Relaxed structures: CdSnSb2

Films of CdSnSb2 with (11-20) faces were cut to different thicknesses. Each has the bulk's composition, and bare surfaces. Indices refer to the conventional cell of the ordered crystal (R3m). The in-plane lattice was held at the bulk's, and all atoms relaxed.

The (11-20) surface of CdSnSb2 (R3m), 4.7 Å film, relaxed in PBE (VASP):
8
Lattice="8.0571 0.0001 0 -2.7451 7.6691 0 0 0 15.3514" pbc="T T F"
Sb 3.884 0.205 5.99
Sb 6.469 3.95 6.474
Sn -1.059 6.666 7.194
Cd 4.031 2.6 7.476
Cd 2.658 6.434 7.875
Sn 0.314 2.832 8.157
Sb 7.841 0.115 8.877
Sb 2.511 4.04 9.361

The (11-20) surface of CdSnSb2 (R3m), 7.1 Å film, relaxed in PBE (VASP):
12
Lattice="8.0571 0.0001 0 -2.7451 7.6691 0 0 0 17.7029" pbc="T T F"
Sb 1.302 7.61 6.141
Sb -1.336 3.857 6.372
Cd 4.159 2.637 7.007
Sn -1.076 6.574 7.164
Sb 7.698 0.147 8.851
Sn -0.074 3.099 8.851
Sb 2.61 4.085 8.851
Cd 2.037 6.915 8.851
Sn -1.076 6.574 10.539
Cd 4.159 2.637 10.696
Sb -1.336 3.857 11.331
Sb 1.302 7.61 11.562

The (11-20) surface of CdSnSb2 (R3m), 9.4 Å film, relaxed in PBE (VASP):
16
Lattice="8.0571 0.0001 0 -2.7451 7.6691 0 0 0 20.0543" pbc="T T F"
Sb 1.267 7.668 5.957
Sb -1.328 3.826 6.476
Cd 4.169 2.576 7.115
Sn -1.029 6.603 7.062
Cd 2.205 6.78 8.555
Sb 7.833 0.051 8.871
Sn 0.041 2.996 8.864
Sb 2.688 4.01 9.004
Sb 4.06 0.176 11.05
Sb 6.46 3.886 11.183
Sn -1.332 6.831 11.19
Cd 3.578 2.945 11.5
Cd 2.797 6.41 12.939
Sn 0.344 2.769 12.992
Sb -2.7 7.661 13.578
Sb 2.64 3.834 14.098
